Relaxed structures: MgCdZn2Se4

In MgCdZn2Se4, every Se atom was replaced by S or Te. Each began in the structure of MgCdZn2Se4, and the atoms and the lattice relaxed within its symmetry.

MgCdZn2S4 (Pm), relaxed in PBE (GPAW):
{"group": "Pm", "cell": {"a": 6.529, "b": 3.972, "c": 6.866, "beta": 90.03}, "sites": [["Cd", "1a", 0.0042, 0, 0.6685], ["Mg", "1b", 0.0005, 0.5, 0.1649], ["S", "1a", 0.3947, 0, 0.6672], ["S", "1a", 0.8623, 0, 0.0096], ["S", "1b", 0.3808, 0.5, 0.1657], ["S", "1b", 0.8599, 0.5, 0.4907], ["Zn", "1a", 0.5008, 0, 0.0026], ["Zn", "1b", 0.5003, 0.5, 0.4975]]}

MgCdZn2Te4 (Pm), relaxed in PBE (GPAW):
{"group": "Pm", "cell": {"a": 7.412, "b": 4.482, "c": 7.747, "beta": 90.01}, "sites": [["Cd", "1a", 0.0048, 0, 0.6677], ["Mg", "1b", 0.0029, 0.5, 0.1654], ["Te", "1a", 0.389, 0, 0.6668], ["Te", "1a", 0.8614, 0, 0.0044], ["Te", "1b", 0.384, 0.5, 0.1662], ["Te", "1b", 0.8608, 0.5, 0.4962], ["Zn", "1a", 0.5003, 0, 0.0008], ["Zn", "1b", 0.5002, 0.5, 0.4993]]}

MgCdZn2S4 (Pm), held on the lattice of MgCdZn2Se4, relaxed in PBE (GPAW):
{"group": "Pm", "cell": {"a": 6.87, "b": 4.172, "c": 7.209, "beta": 90.02}, "sites": [["Cd", "1a", 0.0005, 0, 0.6677], ["Mg", "1b", 0.9966, 0.5, 0.1657], ["S", "1a", 0.3925, 0, 0.6669], ["S", "1a", 0.8637, 0, 0.0081], ["S", "1b", 0.382, 0.5, 0.1662], ["S", "1b", 0.8611, 0.5, 0.4923], ["Zn", "1a", 0.5036, 0, 0.0019], ["Zn", "1b", 0.5035, 0.5, 0.4978]]}
